Relaxed structures: NiPdSe2

In NiPdSe2, every Pd atom was replaced by Fe or Pt. Each began in the structure of NiPdSe2, and the atoms and the lattice relaxed within its symmetry.

NiPdSe2 (Pnnm), relaxed in MS-B86bl (VASP):
{"group": "Pnnm", "cell": {"a": 5.464, "b": 6.923, "c": 3.56}, "sites": [["Ni", "2a", 0, 0, 0], ["Pd", "2d", 0, 0.5, 0.5], ["Se", "4g", 0.2119, 0.8378, 0.5]]}

NiPtSe2 (Pnnm), unstable to distortion according to a learned potential, relaxed in MS-B86bl (VASP):
{"group": "Pnnm", "cell": {"a": 5.288, "b": 7.212, "c": 3.572}, "sites": [["Ni", "2a", 0, 0, 0], ["Pt", "2d", 0, 0.5, 0.5], ["Se", "4g", 0.2274, 0.8407, 0.5]]}

NiPtSe2 (Pnnm), held on the lattice of NiPdSe2, relaxed in PBEsol (VASP):
{"group": "Pnnm", "cell": {"a": 5.396, "b": 6.824, "c": 3.585}, "sites": [["Ni", "2a", 0, 0, 0], ["Pt", "2d", 0, 0.5, 0.5], ["Se", "4g", 0.2243, 0.836, 0.5]]}

NiPtSe2 (Pnnm), held on the lattice of NiPdSe2, relaxed in r2SCAN (VASP):
{"group": "Pnnm", "cell": {"a": 5.577, "b": 6.915, "c": 3.548}, "sites": [["Ni", "2a", 0, 0, 0], ["Pt", "2d", 0, 0.5, 0.5], ["Se", "4g", 0.224, 0.839, 0.5]]}
